Relaxed structures: Fe3Si

In Fe3Si, every Si atom was replaced by Al, Ga, Ge or Sb. Each began in the structure of Fe3Si, and the atoms and the lattice relaxed within its symmetry.

Fe3Si (Pm-3m), spin-polarized, relaxed in PBEsol (GPAW):
{"group": "Pm-3m", "cell": {"a": 3.539}, "sites": [["Fe", "3c", 0, 0.5, 0.5], ["Si", "1a", 0, 0, 0]]}

Fe3Al (Pm-3m), spin-polarized, relaxed in PBEsol (GPAW):
{"group": "Pm-3m", "cell": {"a": 3.614}, "sites": [["Al", "1a", 0, 0, 0], ["Fe", "3c", 0, 0.5, 0.5]]}

Fe3Ga (Pm-3m), held on the lattice of Fe3Si, spin-polarized, relaxed in PBEsol (GPAW):
{"group": "Pm-3m", "cell": {"a": 3.539}, "sites": [["Fe", "3c", 0, 0.5, 0.5], ["Ga", "1a", 0, 0, 0]]}
